Relaxed structures: Ti3V2N5

In Ti3V2N5, every Ti atom was replaced by Zr or Hf. Each began in the structure of Ti3V2N5, and the atoms and the lattice relaxed within its symmetry.

Zr3V2N5 (Immm), spin-polarized, relaxed in PBEsol (VASP):
{"group": "Immm", "cell": {"a": 3.108, "b": 4.423, "c": 15.553}, "sites": [["N", "2d", 0, 0.5, 0], ["N", "4j", 0, 0.5, 0.1945], ["N", "4j", 0, 0.5, 0.4003], ["V", "4i", 0, 0, 0.3996], ["Zr", "2a", 0, 0, 0], ["Zr", "4i", 0, 0, 0.1985]]}

Hf3V2N5 (Immm), spin-polarized, unstable to distortion according to a learned potential, relaxed in r2SCAN (VASP):
{"group": "Immm", "cell": {"a": 3.139, "b": 4.418, "c": 15.635}, "sites": [["Hf", "2a", 0, 0, 0], ["Hf", "4i", 0, 0, 0.1969], ["N", "2d", 0, 0.5, 0], ["N", "4j", 0, 0.5, 0.2008], ["N", "4j", 0, 0.5, 0.4005], ["V", "4i", 0, 0, 0.3984]]}

Hf3V2N5 (Immm), spin-polarized, unstable to distortion according to a learned potential, relaxed in PBEsol (VASP):
{"group": "Immm", "cell": {"a": 3.085, "b": 4.376, "c": 15.431}, "sites": [["Hf", "2a", 0, 0, 0], ["Hf", "4i", 0, 0, 0.1979], ["N", "2d", 0, 0.5, 0], ["N", "4j", 0, 0.5, 0.1974], ["N", "4j", 0, 0.5, 0.4005], ["V", "4i", 0, 0, 0.3995]]}

Hf3V2N5 (Immm), held on the lattice of Ti3V2N5, relaxed in r2SCAN (VASP):
{"group": "Immm", "cell": {"a": 2.958, "b": 4.188, "c": 14.816}, "sites": [["Hf", "2a", 0, 0, 0], ["Hf", "4i", 0, 0, 0.1984], ["N", "2d", 0, 0.5, 0], ["N", "4j", 0, 0.5, 0.1959], ["N", "4j", 0, 0.5, 0.4004], ["V", "4i", 0, 0, 0.4013]]}

Hf3V2N5 (Immm), held on the lattice of Ti3V2N5, relaxed in PBEsol (VASP):
{"group": "Immm", "cell": {"a": 2.936, "b": 4.156, "c": 14.697}, "sites": [["Hf", "2a", 0, 0, 0], ["Hf", "4i", 0, 0, 0.1994], ["N", "2d", 0, 0.5, 0], ["N", "4j", 0, 0.5, 0.1941], ["N", "4j", 0, 0.5, 0.4], ["V", "4i", 0, 0, 0.4016]]}
